Computed properties of LiTe2 (P-3m1)

This crystal was built from AuTe2 (C2/m) by replacing Au by Li.

Our DFT code relaxed the cell in r2SCAN, with our DFT code's soft PAW datasets, plane waves to 500 eV, Gaussian smearing of 0.1 eV. A copy was also relaxed with PBEsol (our DFT code) and r2SCAN+SOC (our DFT code).

Computing times, on virtual CPUs of a shared Intel Xeon (Granite Rapids) server
Method | k-points | One run
r2SCAN (our DFT code) | 10×10×7 | 86 s on 1 CPU
r2SCAN (GPAW) | 10×10×7 | not given
PBEsol (our DFT code) | 10×10×7 | 34 s on 1 CPU
r2SCAN+SOC (our DFT code) | 10×10×7 | 2.2 min on 2 CPUs
One run is the wall time to compute the 3-atom cell from scratch, at fixed geometry with those k-points, plus any analysis of its bands, orbitals and charges, which differs between methods.

A machine-learned potential finds that this structure, once disturbed, distorts and gains at least 148 meV per atom. The density of states is a broadened average over interpolated bands, and can be 20% or more from the value at the Fermi level itself. The Fermi velocity is from interpolated bands, which at times puts it 10 to 20% too low.

data_LiTe2
_symmetry_space_group_name_H-M 'P-3m1'
_symmetry_Int_Tables_number 164
_cell_length_a 4.415
_cell_length_b 4.415
_cell_length_c 4.632
_cell_angle_alpha 90
_cell_angle_beta 90
_cell_angle_gamma 120
loop_
_atom_site_label
_atom_site_fract_x
_atom_site_fract_y
_atom_site_fract_z
Te1 0.6667 0.3333 0.2644
Li1 0 0 0

Property | Method and value
Formation energy (eV/atom) | r2SCAN gives −0.258, PBEsol gives −0.253, r2SCAN+SOC gives −0.271
Volume per atom (Å³) | r2SCAN gives 26.06, PBEsol gives 24.83, r2SCAN+SOC gives 26.22
Density of states at E_F (states/eV per atom) | r2SCAN gives 0.66, PBEsol gives 0.65, r2SCAN+SOC gives 0.69
Mean Fermi velocity (10⁵ m/s) | r2SCAN gives 6.0, PBEsol gives 6.0, r2SCAN+SOC gives 5.4

It has no band gap in r2SCAN, and the states at the Fermi level are mainly Te p. With 13×13×9 k-points in place of 10×10×7, r2SCAN gives a mean Fermi velocity of 6.8 × 10⁵ m/s.

At 0 K, PBEsol finds it unstable, with imaginary vibration at the zone centre (down to 57i cm⁻¹).